Relaxed structures: PdAu

Biaxial strain was applied to PdAu in the (0001) plane. Positive strain is tensile. Indices refer to the conventional cell of the ordered crystal (R-3m). On the cubic axes of the simpler crystal in which Pd and Au aren't told apart, (0001) is of the type {111}. The atoms and the rest of the lattice relaxed, so that the only stress is the imposed one.

PdAu (R-3m), +0.75% biaxial strain in the (0001) plane, relaxed in PBEsol (VASP):
{"group": "R-3m", "cell": {"a": 2.839, "c": 13.623}, "sites": [["Au", "3a", 0, 0, 0], ["Pd", "3b", 0, 0, 0.5]]}

PdAu (R-3m), +1.5% biaxial strain in the (0001) plane, relaxed in PBEsol (VASP):
{"group": "R-3m", "cell": {"a": 2.86, "c": 13.523}, "sites": [["Au", "3a", 0, 0, 0], ["Pd", "3b", 0, 0, 0.5]]}

PdAu (R-3m), +2.25% biaxial strain in the (0001) plane, relaxed in PBEsol (VASP):
{"group": "R-3m", "cell": {"a": 2.881, "c": 13.425}, "sites": [["Au", "3a", 0, 0, 0], ["Pd", "3b", 0, 0, 0.5]]}

PdAu (R-3m), +2.25% biaxial strain in the (0001) plane, other dimensions held, relaxed in PBEsol (VASP):
{"group": "R-3m", "cell": {"a": 2.881, "c": 13.725}, "sites": [["Au", "3a", 0, 0, 0], ["Pd", "3b", 0, 0, 0.5]]}
